Magnetic moments of Y2Mn5Fe6Co6 (R-3m)

The starting structure is that of Y2Mn5Co12 (R-3m), with the Co on one of its sites replaced by Fe.

VASP relaxed the atoms and the lattice in PBE, with PBE PAW potentials (Mn_pv, Fe_pv, Co, Y_sv), a 520 eV cutoff, Gaussian smearing of 0.1 eV and 4×4×4 k-points along the computed cell's own vectors. The spins are collinear and spin–orbit coupling is left out, so no moment has an orbital part. An atom's moment is the part within a sphere round it, so the atoms' moments needn't add up to the cell's. In a test, such moments on V to Ni lay typically 0.2 to 0.4 μB from measured ordered moments.

Computing times, on virtual CPUs of a shared Intel Xeon server
Method | k-points | Work | Runs | Total CPU time
PBE (VASP) | 4×4×4 | 1 cell of 19 atoms, relaxed | 4 | 6.1 h
A total includes any relaxation, mostly from another method's geometry, and further runs for band edges, spin states, other properties or references, whose cells and meshes can differ.

The PBE formation energy is against the pure elements, each relaxed by the same method, and has no fitted corrections. In a test on known compounds, such values lay typically 0.05 eV per atom from measured enthalpies, and over 0.18 in one case of ten. It doesn't show whether the crystal is stable against other compounds.

The crystal is trigonal (R-3m). Its 19-atom cell in JSON:
{"lattice_angstrom": [[4.156, 2.3995, 4.0647], [-4.156, 2.3995, 4.0647], [0.0, -4.7989, 4.0647]], "species": ["Mn", "Mn", "Mn", "Mn", "Mn", "Fe", "Fe", "Fe", "Fe", "Fe", "Fe", "Co", "Co", "Co", "Co", "Co", "Co", "Y", "Y"], "fractional": [[0.0, 0.0, 0.5], [0.0, 0.5, 0.0], [0.5, 0.0, 0.0], [0.9074, 0.9074, 0.9074], [0.0926, 0.0926, 0.0926], [0.3401, 0.3401, 0.8513], [0.3401, 0.8513, 0.3401], [0.8513, 0.3401, 0.3401], [0.6599, 0.6599, 0.1487], [0.6599, 0.1487, 0.6599], [0.1487, 0.6599, 0.6599], [0.2918, 0.7082, 0.0], [0.7082, 0.0, 0.2918], [0.0, 0.2918, 0.7082], [0.2918, 0.0, 0.7082], [0.0, 0.7082, 0.2918], [0.7082, 0.2918, 0.0], [0.6533, 0.6533, 0.6533], [0.3467, 0.3467, 0.3467]]}

Spin moments in μB, in the same order of atoms:
PBE: 1.03 1.03 1.03 −1.95 −1.95 1.96 1.96 1.96 1.96 1.96 1.96 1.09 1.09 1.09 1.09 1.09 1.09 −0.25 −0.25

Net spin moment of the 19-atom cell: PBE gives 16.55 μB
Formation energy: PBE gives −0.015 eV/atom
Volume: PBE gives 12.80 Å³ per atom

In PBE the state given has antiparallel spins that don't cancel, and no gap or one of under 0.1 eV. Its spins started with sizes of 4 μB on Mn, 3 μB on Fe and 2.5 μB on Co. The crystal was relaxed from a start with parallel spins. No other order was tried, so the true one is left open. The relaxation kept the symmetry of the atoms and their starting spins. Any distortions of under 0.02 Å were then averaged out.